Relaxed structures: NaNO3

In NaNO3, one N atom in 6 was replaced by Si or Ge. All runs used one cell of 30 atoms, in which the atoms and the lattice relaxed.

NaNO3 (R-3c), relaxed in r2SCAN:
{"group": "R-3c", "cell": {"a": 5.075, "c": 16.384}, "sites": [["N", "6a", 0, 0, 0.25], ["Na", "6b", 0, 0, 0], ["O", "18e", 0, 0.2466, 0.25]]}

Si substituting for N in NaNO3 (R-3c), 1 in 6, spin-polarized, relaxed in r2SCAN:
30
Lattice="0 -2.9595 5.4894 0 5.9488 5.5055 -7.7031 4.4541 0.008" pbc="T T T"
O -1.933 0.404 1.402
O -3.811 1.487 1.376
N -2.56 1.487 1.376
O -1.933 2.571 1.351
Na -5.096 3.026 2.77
Na -7.678 7.367 2.767
O -0.64 -1.076 4.113
N -0.01 0.007 4.121
O -0.64 1.091 4.129
O -3.136 3.38 4.069
O -6.465 4.462 4.129
N -2.511 4.462 4.129
O -1.257 4.462 4.129
O -3.136 5.544 4.189
O -5.803 7.831 4.189
Na -2.633 1.488 5.46
Na -7.678 1.557 5.492
Na -5.096 5.897 5.489
O -4.513 1.9 6.858
O -6.385 2.982 6.874
N -5.137 2.982 6.874
O -1.568 2.982 6.874
Si -0.007 2.982 6.874
O -4.513 4.064 6.89
O -6.932 6.084 6.863
O -6.932 8.788 6.901
Na -2.633 4.476 8.287
N -5.18 5.956 9.627
O -3.927 5.956 9.627
O -5.803 7.041 9.575

Si substituting for N in NaNO3 (R-3c), 1 in 6, spin-polarized, relaxed in PBEsol:
30
Lattice="0 -2.981 5.5426 0 5.9916 5.5586 -7.7551 4.4863 0.008" pbc="T T T"
O -1.951 0.413 1.413
O -3.832 1.498 1.39
N -2.578 1.498 1.39
O -1.951 2.583 1.366
Na -5.154 3.042 2.778
Na -7.723 7.445 2.786
O -0.638 1.093 4.143
O -3.171 3.41 4.097
O -0.638 -1.078 4.178
N -0.007 0.007 4.161
O -6.511 4.494 4.169
N -2.544 4.494 4.169
O -1.288 4.494 4.169
O -3.171 5.577 4.241
O -5.821 7.893 4.221
Na -2.632 1.517 5.519
Na -7.723 1.542 5.552
Na -5.154 5.946 5.56
O -4.545 1.92 6.923
O -6.421 3.003 6.94
N -5.17 3.003 6.94
O -1.585 3.003 6.94
Si -0.013 3.003 6.94
O -6.985 6.128 6.928
O -4.545 4.087 6.957
O -6.985 8.851 6.969
Na -2.632 4.49 8.361
N -5.198 5.999 9.72
O -3.942 5.999 9.72
O -5.821 7.086 9.675

Ge substituting for N in NaNO3 (R-3c), 1 in 6, spin-polarized, relaxed in r2SCAN:
30
Lattice="0 -2.9735 5.5005 0 5.982 5.5195 -7.7396 4.4778 0.0095" pbc="T T T"
O -1.943 2.579 1.347
O -1.943 0.412 1.413
O -3.822 1.496 1.38
N -2.57 1.496 1.38
Na -5.098 3.045 2.79
Na -7.726 7.389 2.79
O -0.637 -1.075 4.116
N -0.005 0.009 4.13
O -0.637 1.092 4.144
O -3.135 3.405 4.066
O -6.497 4.487 4.14
N -2.51 4.487 4.14
O -1.256 4.487 4.14
O -3.135 5.568 4.213
O -5.842 7.88 4.213
Na -2.656 1.482 5.456
Na -7.726 1.584 5.489
Na -5.098 5.928 5.489
O -4.541 1.919 6.868
O -6.412 3 6.89
N -5.165 3 6.89
O -1.694 3 6.89
Ge -0.005 3 6.89
O -4.541 4.08 6.911
O -6.905 6.014 6.879
O -6.905 8.942 6.919
Na -2.656 4.518 8.324
N -5.222 5.991 9.65
O -3.967 5.991 9.65
O -5.842 7.075 9.585

Ge substituting for N in NaNO3 (R-3c), 1 in 6, spin-polarized, relaxed in PBEsol:
30
Lattice="0 -2.994 5.5588 0 6.0243 5.5786 -7.7897 4.5091 0.0099" pbc="T T T"
O -1.961 0.421 1.424
O -3.843 1.506 1.395
N -2.589 1.506 1.395
O -1.961 2.591 1.365
Na -5.152 3.061 2.804
Na -7.769 7.464 2.816
O -3.169 3.435 4.099
O -0.637 -1.076 4.187
N -0.004 0.009 4.174
O -0.637 1.094 4.161
O -6.543 4.518 4.184
N -2.542 4.518 4.184
O -1.287 4.518 4.184
O -5.858 7.941 4.25
O -3.169 5.601 4.269
Na -2.657 1.509 5.519
Na -7.769 1.573 5.552
Na -5.152 5.976 5.564
O -4.571 1.939 6.941
O -6.446 3.021 6.963
N -5.197 3.021 6.963
O -1.71 3.021 6.963
Ge -0.011 3.021 6.963
O -4.571 4.104 6.985
O -6.958 6.057 6.95
O -6.958 9.003 6.996
Na -2.657 4.534 8.407
O -5.858 7.12 9.696
N -5.236 6.033 9.753
O -3.978 6.033 9.753
